Computed properties of Mg4SnSe5 (Imm2)

This crystal was modelled from Cd4SnTe5 (Imm2; itself made from PbCd4Te5 by substitution) by replacing Cd by Mg, then replacing Te by Se.

How was it computed?
We optimised the atoms and lattice with plane-wave HSE06 in VASP, keeping the symmetry. We then ran r2SCAN+rVV10 (VASP) on the result. For comparison we relaxed it with r2SCAN (VASP) and the machine-learned potential PET-OMat-S.

Computing times, on virtual CPUs of a shared Intel Xeon server
Method | k-points | One run
HSE06 (VASP) | 3×3×3 | 6.8 min on 2 CPUs
r2SCAN (VASP) | 6×6×6 | 3.5 min on 2 CPUs
r2SCAN+rVV10 (VASP) | 6×6×6 | 5.3 min on 1 CPU
PBEsol0 (VASP) | 3×3×3 | 1.7 min on 8 CPUs
PET-OMat-S | n/a | under 1 s on 1 CPU
One run is the wall time to compute the 10-atom cell from scratch, at fixed geometry with those k-points, plus any analysis of its bands, orbitals and charges, which differs between methods. Semilocal runs correct the energies, forces and stresses of HSE06 (VASP) for a coarse k-mesh, and a single run's time leaves them out.

The HSE06 k-mesh is coarse, which can put its gap about 0.1 eV off.

What does the calculation predict?
Band gap (eV): HSE06 gives 1.77, r2SCAN gives 1.37, r2SCAN+rVV10 gives 1.36
Formation energy (eV/atom): HSE06 gives −1.135, r2SCAN gives −1.178, PET-OMat-S gives −1.022
Volume per atom (Å³): HSE06 gives 28.27, r2SCAN gives 28.16, PET-OMat-S gives 29.03
Bulk modulus (GPa): PET-OMat-S gives 40
Harmonic-mean electron mass (m_e): r2SCAN gives 0.732, r2SCAN+rVV10 gives 0.717

In HSE06 the gap is indirect. The hybrid PBEsol0 in the program VASP disagrees on the band gap, giving 2.37 eV.

What is known of its stability?
At 0 K, PET-OMat-S finds a vibration that is very soft or unstable.

Where are the atoms?
The crystal is orthorhombic, Imm2 (No. 44), with a = 4.229 Å, b = 22.202 Å, c = 6.023 Å. Its sites are Mg 4d (0, 0.3921, 0.001), 4d (0, 0.2066, 0.993); Sn 2a (0, 0, 0.994); Se 4d (0, 0.1142, 0.739), 4d (0, 0.3003, 0.739), 2b (1/2, 0, 0.312). Mg has 4 Se at 2.56 to 2.65 Å; Sn has 4 Se at 2.85 to 2.96 Å.